Monoclinic InB3N4 from first principles

InB3N4 was derived from AlB3N4 (C2/m; itself made from BN by substitution) by replacing Al by In.

rev-vdW-DF2: plane-wave DFT (Quantum ESPRESSO), gave the structure
HSE06@PBE: hybrid DFT (GPAW), at the rev-vdW-DF2 geometry
r2SCAN+rVV10: meta-GGA DFT (VASP), at the rev-vdW-DF2 geometry

Computing times, on virtual CPUs of a shared server
Method | k-points | One run
rev-vdW-DF2 (Quantum ESPRESSO) | 9×9×3 | 4.5 min on 8 CPUs
r2SCAN+rVV10 (VASP) | 9×9×3 | not given
HSE06@PBE (GPAW) | 5×5×2 | not given
One run is the wall time to compute the 16-atom cell from scratch, at fixed geometry with those k-points, plus any analysis of its bands, orbitals and charges, which differs between methods.

A machine-learned potential finds that this structure, once disturbed, distorts and gains at least 156 meV per atom.

The crystal is monoclinic (C2/m). Its primitive cell in fractional coordinates:
a, b, c = 2.63, 6.847, 9.93 Å; α, β, γ = 104.24°, 90°, 101.07°
B 0.6227 0.2455 0.4006
B 0.368 0.736 0.1639
B 0.632 0.264 0.8361
B 0.3773 0.7545 0.5994
B 0.145 0.29 0.6238
B 0.855 0.71 0.3762
N 0.4202 0.8405 0.0543
N 0.115 0.23 0.3312
N 0.885 0.77 0.6688
N 0.5798 0.1595 0.9457
N 0.3615 0.7229 0.4485
N 0.1505 0.3011 0.7724
N 0.8495 0.6989 0.2276
N 0.6385 0.2771 0.5515
In 0.0824 0.1647 0.1168
In 0.9176 0.8353 0.8832

Property | Method and value
Band gap (eV) | rev-vdW-DF2 gives 0.19, HSE06@PBE gives 1.34, r2SCAN+rVV10 gives 0.42
Formation energy (eV/atom) | rev-vdW-DF2 gives −0.635
Volume per atom (Å³) | rev-vdW-DF2 gives 10.62
Harmonic-mean electron mass (m_e) | r2SCAN+rVV10 gives 0.770

The rev-vdW-DF2 gap is so narrow that the bands may be crossed or inverted. Local-orbital vdW-DF2 in the program SIESTA disagrees on the volume per atom, giving 11.94 Å³. The tight-binding model GFN1-xTB has no result, as it relaxes the parent to another structure.